Crystal record: Mn2SeO5 (C2/m)

The starting structure is that of Cu2SO5 (C2/m), with Cu replaced by Mn, and S replaced by Se.

VASP relaxed the atoms and the lattice in PBE+U, with PBE PAW potentials (O, Mn_pv, Se), a 520 eV cutoff, Gaussian smearing of 0.05 eV, U = 3.9 eV on Mn d and 4×4×3 k-points along the computed cell's own vectors. r2SCAN was run once at that geometry, with no U, from the same starting spins. The spins are collinear and spin–orbit coupling is left out, so no moment has an orbital part. An atom's moment is the part within a sphere round it, so the atoms' moments needn't add up to the cell's. In a test, such moments on V to Ni lay typically 0.2 to 0.4 μB from measured ordered moments. In a test, a search of spin orders like the one below ended with antiparallel spins for three in four known antiferromagnets, and with parallel ones for seven in eight ferromagnets.

Computing times, on virtual CPUs of a shared server
Method | k-points | Work | Runs | Total CPU time
PBE+U (VASP) | 4×4×3 | 1 cell of 16 atoms, relaxed | 7 | 56 min
r2SCAN (VASP) | 4×4×3 | 1 cell of 16 atoms, fixed geometry | 1 | 21 min
A total includes any relaxation, mostly from another method's geometry, and further runs for band edges, spin states, other properties or references, whose cells and meshes can differ.

The PBE+U formation energy is against the pure elements, each relaxed by the same method but with no U on Mn. It includes the fitted corrections of Wang et al. (2021) that the Materials Project uses: −0.687 eV for each O and −1.668 eV for each Mn. In a test on known compounds, such values lay typically 0.05 eV per atom from measured enthalpies, and over 0.18 in one case of ten. It doesn't show whether the crystal is stable against other compounds.

The crystal is monoclinic, C2/m (No. 12), with a = 10.169 Å, b = 6.758 Å, c = 8.221 Å, β = 119.7°. These and the sites are of the conventional cell, and the computed one has 16 atoms.

Element | Site | Position | Spin moment in PBE+U (μB) | Spin moment in r2SCAN (μB)
O | 8j | 0.4980, 0.2012, 0.2388 | 0.01 | 0.02
O | 4i | 0.1536, 0, 0.0316 | 0.03 | 0.04
O | 4i | 0.7074, 0, 0.1824 | −0.02 | −0.03
O | 4i | 0.2731, 0, 0.4670 | −0.01 | −0.01
Mn | 4i | 0.0686, 0, 0.2115 | 4.57 | 4.46
Mn | 4e | 1/4, 1/4, 0 | −4.60 | −4.50
Se | 4i | 0.6125, 0, 0.3024 | 0.01 | 0.01

Net spin moment of the 16-atom cell: PBE+U gives 0.00 μB, r2SCAN gives 0.01 μB
Formation energy: PBE+U gives −1.642 eV/atom
Volume: PBE+U gives 15.33 Å³ per atom

In PBE+U the state given has antiparallel spins that cancel, and a gap at the computed k-points. Its spins started with sizes of 5 μB on Mn. The crystal was first relaxed from a start with parallel spins, and two other patterns of signs were then tried at that geometry. The lower lay 35 meV per atom of Mn below the first state, so it was relaxed in its turn and is the one given. The first had parallel spins, with a net moment of 20.00 μB for this cell. An order that wasn't tried may lie lower. The relaxation kept the symmetry of the atoms and their starting spins. Any distortions of under 0.02 Å were then averaged out.